Relaxed structures: FeCoNi3

In FeCoNi3, every Co atom was replaced by Mn, Pd or Pt. Each began in the structure of FeCoNi3, and the atoms and the lattice relaxed within its symmetry.

FePtNi3 (Cmcm), held on the lattice of FeCoNi3, spin-polarized, relaxed in PBEsol (Quantum ESPRESSO):
{"group": "Cmcm", "cell": {"a": 3.519, "b": 17.294, "c": 3.468}, "sites": [["Fe", "4c", 0, 0.158, 0.75], ["Ni", "4c", 0, 0.2503, 0.25], ["Ni", "4c", 0, 0.3446, 0.75], ["Ni", "4c", 0, 0.446, 0.25], ["Pt", "4c", 0, 0.0565, 0.25]]}
